Relaxed structures from a DFT study of C on Te's site in MoTe2 (P63/mmc)

They can include metastable forms and reference structures, such as a clean host or a free molecule. Learned potentials proposed many of the starting structures, and made any amorphous part.

A periodic cell (CMo18Te35), relaxed in r2SCAN+rVV10:
54
Lattice="10.6266 0 0 5.3133 9.2029 0 0 0 14.1809" pbc="T T T"
Te 1.783 1.018 1.726
Te 5.316 1.023 1.732
Te 8.847 1.016 1.726
Te 3.547 4.092 1.735
Te 7.083 4.093 1.735
Te 10.629 4.101 1.726
Te 5.314 7.155 1.734
Te 8.86 7.158 1.733
Te 12.4 7.158 1.732
Mo 3.539 2.041 3.528
Mo 7.082 2.04 3.527
Mo 10.623 2.04 3.503
Mo 5.309 5.108 3.537
Mo 8.854 5.108 3.527
Mo 12.394 5.108 3.527
Mo 7.081 8.174 3.526
Mo 10.625 8.177 3.528
Mo 14.166 8.175 3.526
Te 1.765 1.029 5.311
Te 5.317 1.026 5.322
Te 8.867 1.027 5.312
Te 3.538 4.087 5.327
Te 7.092 4.087 5.326
Te 10.629 4.079 5.314
Te 5.315 7.165 5.326
Te 8.858 7.158 5.32
Te 12.403 7.157 5.321
Te 5.315 5.111 8.749
Te 3.466 2.034 8.807
Te 7.154 2.044 8.804
Te 8.895 5.055 8.796
Te 12.351 5.053 8.807
Te 7.053 8.24 8.796
Te 10.624 8.177 8.757
Te 14.204 8.237 8.803
C 10.614 2.03 9.903
Mo 5.321 1.02 10.561
Mo 1.643 1.094 10.626
Mo 8.988 1.097 10.616
Mo 10.626 3.939 10.626
Mo 3.561 4.102 10.561
Mo 7.075 4.109 10.563
Mo 5.324 7.137 10.562
Mo 8.873 7.168 10.567
Mo 12.399 7.169 10.565
Te 3.541 2.046 12.347
Te 7.081 2.05 12.347
Te 12.396 5.108 12.348
Te 14.174 8.17 12.349
Te 5.312 5.11 12.38
Te 8.857 5.112 12.355
Te 7.086 8.173 12.354
Te 10.626 8.178 12.358
Te 10.623 2.038 12.618

A periodic cell (CMo18Te35, charge -1, atomic moments summing to 0.8 μB), relaxed in r2SCAN+rVV10:
54
Lattice="10.6266 0 0 5.3133 9.2029 0 0 0 14.1809" pbc="T T T"
Te 1.785 1.02 1.716
Te 5.316 1.024 1.724
Te 8.845 1.016 1.718
Te 3.548 4.092 1.725
Te 7.083 4.092 1.726
Te 10.629 4.101 1.714
Te 5.314 7.155 1.724
Te 8.857 7.157 1.726
Te 12.402 7.157 1.724
Mo 3.542 2.041 3.523
Mo 7.079 2.043 3.523
Mo 10.625 2.041 3.494
Mo 5.311 5.11 3.528
Mo 8.853 5.106 3.521
Mo 12.395 5.107 3.521
Mo 7.079 8.177 3.52
Mo 10.626 8.175 3.519
Mo 14.166 8.173 3.522
Te 1.764 1.029 5.308
Te 5.317 1.022 5.318
Te 8.869 1.029 5.306
Te 3.541 4.088 5.322
Te 7.091 4.089 5.322
Te 10.63 4.078 5.308
Te 5.316 7.164 5.322
Te 8.857 7.157 5.315
Te 12.4 7.156 5.317
Te 3.466 2.028 8.821
Te 7.158 2.036 8.812
Te 8.906 5.05 8.815
Te 5.312 5.112 8.771
Te 12.344 5.05 8.82
Te 7.056 8.249 8.813
Te 10.628 8.178 8.762
Te 14.199 8.245 8.815
C 10.611 2.032 9.803
Mo 5.325 1.002 10.574
Mo 1.597 1.126 10.625
Mo 9.026 1.121 10.62
Mo 10.63 3.885 10.629
Mo 3.557 4.1 10.574
Mo 7.079 4.102 10.574
Mo 5.321 7.147 10.576
Mo 8.885 7.175 10.576
Mo 12.385 7.177 10.575
Te 3.533 2.036 12.351
Te 7.088 2.041 12.357
Te 5.313 5.109 12.382
Te 8.872 5.103 12.355
Te 12.385 5.104 12.353
Te 7.087 8.195 12.354
Te 10.628 8.178 12.375
Te 14.168 8.184 12.357
Te 10.62 2.037 12.668

A periodic cell (CMo38Te75, charge -1, atomic moments summing to 0.8 μB), relaxed in r2SCAN+rVV10:
114
Lattice="-12.3977 -9.2029 0 -14.1688 6.1353 0 -7.0844 0 -14.1809" pbc="T T T"
Te -17.707 -8.181 -12.444
Te -26.567 -5.107 -12.427
Te -23.026 -5.113 -12.435
Te -19.482 -5.109 -12.444
Te -15.94 -5.113 -12.438
Te -28.34 -2.046 -12.437
Te -24.796 -2.046 -12.436
Te -21.255 -2.044 -12.438
Te -17.71 -2.045 -12.436
Te -14.169 -2.045 -12.435
Te -10.628 -2.043 -12.433
Te -26.568 1.024 -12.436
Te -23.025 1.025 -12.437
Te -19.481 1.027 -12.435
Te -15.948 1.018 -12.427
Te -12.391 1.019 -12.425
Te -8.862 1.021 -12.442
Te -21.253 4.093 -12.437
Te -17.71 4.091 -12.436
Mo -19.482 -7.158 -10.656
Mo -15.942 -7.157 -10.639
Mo -28.34 -4.088 -10.634
Mo -24.79 -4.089 -10.632
Mo -21.251 -4.092 -10.64
Mo -17.713 -4.093 -10.64
Mo -14.171 -4.091 -10.637
Mo -26.568 -1.023 -10.639
Mo -23.024 -1.021 -10.64
Mo -19.483 -1.021 -10.641
Mo -15.94 -1.027 -10.633
Mo -12.398 -1.026 -10.631
Mo -8.853 -1.019 -10.637
Mo -24.794 2.046 -10.638
Mo -21.253 2.048 -10.638
Mo -17.713 2.048 -10.632
Mo -14.169 2.044 -10.638
Mo -10.62 2.047 -10.632
Mo -19.481 5.117 -10.639
Te -17.721 -8.174 -8.844
Te -23.018 -5.111 -8.836
Te -19.483 -5.125 -8.846
Te -15.944 -5.114 -8.839
Te -12.397 -5.113 -8.842
Te -28.342 -2.042 -8.84
Te -24.796 -2.042 -8.84
Te -21.254 -2.047 -8.843
Te -17.716 -2.049 -8.841
Te -14.172 -2.049 -8.837
Te -10.622 -2.045 -8.84
Te -23.023 1.023 -8.841
Te -19.484 1.022 -8.84
Te -15.94 1.022 -8.837
Te -12.395 1.024 -8.838
Te -8.843 1.029 -8.839
Te -21.252 4.095 -8.838
Te -17.714 4.095 -8.837
Te -14.169 4.09 -8.839
Te -12.433 -7.164 -5.37
Te -24.8 -4.108 -5.374
Te -14.197 -4.11 -5.364
Te -10.632 -4.09 -5.367
Te -23.037 -1.05 -5.363
Te -19.502 -1.048 -5.365
Te -15.967 -1.043 -5.364
Te -12.406 -1.028 -5.376
Te -17.739 2.047 -5.372
Te -14.175 2.041 -5.365
Te -21.266 2.05 -5.374
Te -15.967 5.113 -5.361
Te -16.059 -7.178 -5.327
Te -21.215 -4.188 -5.33
Te -17.796 -4.19 -5.329
Te -8.835 -0.941 -5.327
Te -5.372 -0.943 -5.329
Te -10.55 2.023 -5.328
C -7.104 2.031 -4.325
Mo -14.19 -8.188 -3.564
Mo -23.046 -5.119 -3.558
Mo -15.967 -5.122 -3.559
Mo -12.412 -5.121 -3.574
Mo -8.86 -5.124 -3.577
Mo -24.829 -2.065 -3.576
Mo -21.264 -2.068 -3.567
Mo -17.743 -2.07 -3.567
Mo -14.173 -2.053 -3.579
Mo -7.101 -2.061 -3.56
Mo -10.656 -2.046 -3.572
Mo -19.505 1.016 -3.575
Mo -15.964 1.019 -3.578
Mo -12.413 0.996 -3.571
Mo -17.732 4.081 -3.566
Mo -14.178 4.092 -3.572
Mo -19.501 -5.32 -3.494
Mo -8.693 1.119 -3.507
Mo -5.502 1.109 -3.497
Te -15.969 -7.17 -1.766
Te -12.419 -7.169 -1.777
Te -24.812 -4.1 -1.763
Te -21.264 -4.113 -1.765
Te -17.74 -4.11 -1.762
Te -14.184 -4.095 -1.776
Te -10.635 -4.098 -1.785
Te -7.1 -4.1 -1.766
Te -23.046 -1.038 -1.787
Te -19.502 -1.039 -1.777
Te -15.956 -1.036 -1.79
Te -12.411 -1.031 -1.772
Te -8.874 -1.019 -1.777
Te -5.334 -1.021 -1.767
Te -17.735 2.032 -1.777
Te -14.184 2.037 -1.785
Te -10.635 2.027 -1.773
Te -15.96 5.104 -1.776
Te -7.101 2.033 -1.456

A periodic cell (CMo38Te75), relaxed in r2SCAN+rVV10:
114
Lattice="-12.3977 -9.2029 0 -14.1688 6.1353 0 -7.0844 0 -14.1809" pbc="T T T"
Te -17.707 -8.182 -12.443
Te -26.566 -5.108 -12.426
Te -23.024 -5.112 -12.435
Te -19.481 -5.109 -12.444
Te -15.939 -5.114 -12.437
Te -28.34 -2.047 -12.435
Te -24.795 -2.046 -12.437
Te -21.254 -2.043 -12.436
Te -17.71 -2.045 -12.437
Te -14.169 -2.047 -12.434
Te -10.628 -2.046 -12.436
Te -26.567 1.022 -12.436
Te -23.024 1.023 -12.437
Te -19.481 1.025 -12.435
Te -15.945 1.02 -12.427
Te -12.394 1.021 -12.428
Te -8.86 1.021 -12.443
Te -21.253 4.091 -12.436
Te -17.711 4.091 -12.434
Mo -19.483 -7.158 -10.657
Mo -15.943 -7.158 -10.64
Mo -28.341 -4.089 -10.634
Mo -24.792 -4.089 -10.635
Mo -21.251 -4.092 -10.641
Mo -17.713 -4.094 -10.641
Mo -14.171 -4.092 -10.638
Mo -26.568 -1.024 -10.64
Mo -23.025 -1.022 -10.64
Mo -19.482 -1.022 -10.64
Mo -15.941 -1.027 -10.636
Mo -12.398 -1.026 -10.636
Mo -8.856 -1.019 -10.64
Mo -24.795 2.045 -10.64
Mo -21.254 2.047 -10.639
Mo -17.714 2.048 -10.635
Mo -14.169 2.044 -10.637
Mo -10.621 2.046 -10.637
Mo -19.484 5.116 -10.639
Te -17.722 -8.173 -8.847
Te -23.018 -5.112 -8.84
Te -19.481 -5.125 -8.849
Te -15.944 -5.115 -8.841
Te -12.397 -5.114 -8.844
Te -17.715 -2.051 -8.843
Te -28.342 -2.042 -8.841
Te -24.796 -2.043 -8.841
Te -21.253 -2.048 -8.845
Te -14.17 -2.048 -8.84
Te -10.624 -2.044 -8.843
Te -23.024 1.022 -8.843
Te -19.484 1.022 -8.842
Te -15.94 1.021 -8.841
Te -12.393 1.023 -8.842
Te -8.843 1.029 -8.847
Te -21.255 4.094 -8.842
Te -17.715 4.095 -8.839
Te -14.168 4.09 -8.841
Te -12.417 -7.154 -5.374
Te -24.792 -4.095 -5.377
Te -14.18 -4.092 -5.376
Te -10.617 -4.079 -5.376
Te -23.02 -1.04 -5.374
Te -19.483 -1.044 -5.374
Te -15.945 -1.037 -5.377
Te -12.38 -1.012 -5.374
Te -21.251 2.05 -5.379
Te -14.156 2.049 -5.377
Te -17.722 2.056 -5.378
Te -15.957 5.125 -5.373
Te -16.039 -7.159 -5.334
Te -21.206 -4.174 -5.336
Te -17.763 -4.175 -5.334
Te -8.807 -0.943 -5.337
Te -5.36 -0.94 -5.337
Te -10.533 2.045 -5.336
C -7.095 2.037 -4.207
Mo -14.192 -8.173 -3.573
Mo -23.031 -5.109 -3.564
Mo -15.938 -5.109 -3.563
Mo -12.399 -5.103 -3.584
Mo -8.849 -5.117 -3.586
Mo -21.249 -2.067 -3.574
Mo -17.714 -2.064 -3.576
Mo -7.081 -2.053 -3.565
Mo -24.804 -2.049 -3.584
Mo -14.161 -2.044 -3.584
Mo -10.609 -2.032 -3.575
Mo -19.485 1.014 -3.584
Mo -15.94 1.023 -3.591
Mo -12.38 1.03 -3.576
Mo -17.727 4.102 -3.576
Mo -14.175 4.097 -3.584
Mo -19.485 -5.257 -3.492
Mo -8.73 1.094 -3.498
Mo -5.44 1.09 -3.494
Te -15.941 -7.152 -1.764
Te -12.404 -7.152 -1.791
Te -24.811 -4.084 -1.777
Te -21.262 -4.092 -1.763
Te -17.707 -4.089 -1.764
Te -14.161 -4.081 -1.776
Te -10.62 -4.091 -1.791
Te -7.082 -4.106 -1.777
Te -23.029 -1.028 -1.792
Te -19.481 -1.033 -1.786
Te -15.937 -1.021 -1.793
Te -12.39 -1.017 -1.787
Te -8.85 -1.029 -1.766
Te -5.316 -1.031 -1.764
Te -17.712 2.041 -1.793
Te -14.172 2.048 -1.793
Te -10.631 2.05 -1.766
Te -15.951 5.115 -1.786
Te -7.085 2.044 -1.502

A periodic cell (CMo18Te35), relaxed in HSE06:
54
Lattice="10.6266 0 0 5.3133 9.2029 0 0 0 14.1809" pbc="T T T"
Te 1.782 1.017 1.749
Te 8.846 1.016 1.749
Te 10.628 4.1 1.749
Te 5.315 1.023 1.755
Te 3.546 4.091 1.758
Te 7.082 4.092 1.758
Te 5.314 7.154 1.757
Te 8.859 7.157 1.756
Te 12.399 7.157 1.755
Mo 3.54 2.042 3.528
Mo 7.083 2.041 3.527
Mo 10.623 2.041 3.503
Mo 5.31 5.109 3.537
Mo 8.854 5.108 3.527
Mo 12.394 5.108 3.527
Mo 7.082 8.175 3.526
Mo 10.625 8.177 3.528
Mo 14.167 8.176 3.526
Te 1.764 1.028 5.287
Te 5.316 1.026 5.299
Te 8.866 1.027 5.289
Te 3.537 4.087 5.304
Te 7.091 4.086 5.303
Te 10.629 4.079 5.291
Te 5.314 7.164 5.303
Te 8.857 7.157 5.297
Te 12.402 7.156 5.298
Te 3.466 2.034 8.83
Te 7.155 2.045 8.827
Te 5.316 5.112 8.772
Te 8.896 5.055 8.819
Te 12.352 5.053 8.83
Te 7.054 8.241 8.819
Te 10.625 8.178 8.78
Te 14.205 8.238 8.826
C 10.614 2.031 9.926
Mo 5.321 1.02 10.561
Mo 1.643 1.093 10.626
Mo 8.987 1.096 10.616
Mo 10.626 3.939 10.626
Mo 3.56 4.102 10.561
Mo 7.074 4.109 10.563
Mo 5.323 7.137 10.562
Mo 8.873 7.167 10.567
Mo 12.398 7.168 10.565
Te 3.542 2.046 12.324
Te 7.082 2.051 12.324
Te 8.858 5.113 12.332
Te 12.397 5.109 12.325
Te 7.087 8.174 12.331
Te 10.627 8.179 12.335
Te 14.174 8.171 12.326
Te 5.313 5.11 12.357
Te 10.623 2.039 12.595

A periodic cell (CMo18Te35, charge -1, net moment 1 μB), relaxed in HSE06:
54
Lattice="10.6266 0 0 5.3133 9.2029 0 0 0 14.1809" pbc="T T T"
Te 1.783 1.018 1.744
Te 5.315 1.023 1.75
Te 8.845 1.016 1.746
Te 10.629 4.101 1.744
Te 5.314 7.155 1.75
Te 12.401 7.157 1.75
Te 3.546 4.091 1.751
Te 7.083 4.091 1.75
Te 8.857 7.157 1.75
Mo 3.541 2.041 3.524
Mo 7.08 2.042 3.524
Mo 10.625 2.041 3.499
Mo 5.311 5.109 3.527
Mo 8.853 5.107 3.522
Mo 12.395 5.108 3.523
Mo 7.08 8.177 3.522
Mo 10.626 8.176 3.521
Mo 14.167 8.174 3.524
Te 1.763 1.028 5.287
Te 5.315 1.022 5.295
Te 8.868 1.028 5.287
Te 3.54 4.088 5.298
Te 7.089 4.088 5.298
Te 10.628 4.078 5.288
Te 5.315 7.161 5.298
Te 8.856 7.157 5.293
Te 12.399 7.156 5.295
Te 3.461 2.029 8.838
Te 7.163 2.035 8.832
Te 8.907 5.047 8.835
Te 12.344 5.048 8.838
Te 5.313 5.112 8.789
Te 10.623 8.173 8.782
Te 14.201 8.249 8.835
Te 7.055 8.252 8.835
C 10.617 2.036 9.817
Mo 5.323 1.006 10.572
Mo 1.592 1.129 10.629
Mo 9.037 1.128 10.622
Mo 10.631 3.882 10.632
Mo 3.557 4.1 10.571
Mo 7.076 4.103 10.573
Mo 5.32 7.143 10.574
Mo 8.886 7.175 10.574
Mo 12.385 7.175 10.573
Te 3.533 2.039 12.327
Te 7.092 2.042 12.332
Te 8.87 5.103 12.328
Te 12.388 5.103 12.329
Te 7.086 8.194 12.328
Te 14.171 8.186 12.332
Te 5.313 5.109 12.359
Te 10.624 8.174 12.35
Te 10.624 2.041 12.648

A periodic cell (CMo18Te35), relaxed in DD-RSH-CAM:
54
Lattice="10.6266 0 0 5.3133 9.2029 0 0 0 14.1809" pbc="T T T"
Te 1.782 1.018 1.745
Te 8.846 1.016 1.745
Te 10.628 4.1 1.745
Te 5.315 1.023 1.751
Te 3.546 4.092 1.754
Te 7.082 4.093 1.754
Te 5.314 7.154 1.753
Te 8.859 7.157 1.752
Te 12.399 7.157 1.751
Mo 3.54 2.042 3.528
Mo 7.082 2.041 3.527
Mo 10.623 2.041 3.503
Mo 5.31 5.109 3.537
Mo 8.854 5.108 3.527
Mo 12.394 5.108 3.527
Mo 7.082 8.175 3.526
Mo 10.625 8.177 3.528
Mo 14.167 8.175 3.526
Te 1.764 1.028 5.291
Te 5.316 1.026 5.303
Te 8.866 1.027 5.293
Te 3.537 4.087 5.308
Te 7.092 4.086 5.307
Te 10.629 4.079 5.295
Te 5.315 7.164 5.307
Te 8.857 7.157 5.301
Te 12.403 7.157 5.302
Te 3.466 2.034 8.826
Te 7.155 2.044 8.823
Te 5.315 5.111 8.768
Te 8.895 5.055 8.815
Te 12.351 5.053 8.826
Te 7.054 8.241 8.815
Te 10.625 8.178 8.776
Te 14.205 8.238 8.822
C 10.614 2.031 9.922
Mo 5.321 1.02 10.561
Mo 1.643 1.093 10.626
Mo 8.987 1.096 10.616
Mo 10.626 3.939 10.626
Mo 3.561 4.102 10.561
Mo 7.074 4.109 10.563
Mo 5.323 7.137 10.562
Mo 8.873 7.168 10.567
Mo 12.398 7.168 10.565
Te 3.542 2.046 12.328
Te 7.082 2.051 12.328
Te 8.858 5.112 12.336
Te 12.397 5.108 12.329
Te 7.087 8.174 12.335
Te 10.627 8.178 12.339
Te 14.174 8.171 12.33
Te 5.312 5.11 12.361
Te 10.623 2.038 12.599

A periodic cell (CMo18Te35, charge -1, net moment 1 μB), relaxed in DD-RSH-CAM:
54
Lattice="10.6266 0 0 5.3133 9.2029 0 0 0 14.1809" pbc="T T T"
Te 1.784 1.018 1.74
Te 5.315 1.024 1.745
Te 8.844 1.016 1.742
Te 3.546 4.091 1.747
Te 7.083 4.092 1.746
Te 10.629 4.101 1.739
Te 5.314 7.156 1.746
Te 8.857 7.157 1.746
Te 12.401 7.157 1.745
Mo 3.541 2.041 3.524
Mo 7.08 2.042 3.524
Mo 10.625 2.041 3.498
Mo 5.311 5.109 3.527
Mo 8.853 5.107 3.522
Mo 12.395 5.108 3.523
Mo 7.08 8.177 3.522
Mo 10.626 8.176 3.521
Mo 14.167 8.174 3.524
Te 1.763 1.028 5.291
Te 5.316 1.022 5.299
Te 8.868 1.029 5.291
Te 3.54 4.088 5.303
Te 7.09 4.089 5.303
Te 10.629 4.077 5.293
Te 5.315 7.162 5.303
Te 8.857 7.157 5.297
Te 12.399 7.156 5.299
Te 3.46 2.029 8.834
Te 7.164 2.035 8.827
Te 8.907 5.047 8.831
Te 12.344 5.047 8.833
Te 5.313 5.111 8.785
Te 10.622 8.172 8.777
Te 14.201 8.249 8.83
Te 7.055 8.252 8.83
C 10.616 2.036 9.818
Mo 5.325 1.008 10.571
Mo 1.592 1.128 10.627
Mo 9.036 1.127 10.621
Mo 10.63 3.883 10.631
Mo 3.556 4.099 10.57
Mo 7.076 4.103 10.572
Mo 5.321 7.143 10.574
Mo 8.885 7.174 10.574
Mo 12.388 7.175 10.573
Te 3.532 2.04 12.332
Te 7.092 2.043 12.338
Te 8.869 5.102 12.332
Te 12.388 5.103 12.333
Te 7.086 8.194 12.332
Te 14.171 8.185 12.337
Te 5.312 5.109 12.363
Te 10.623 8.173 12.354
Te 10.624 2.041 12.654
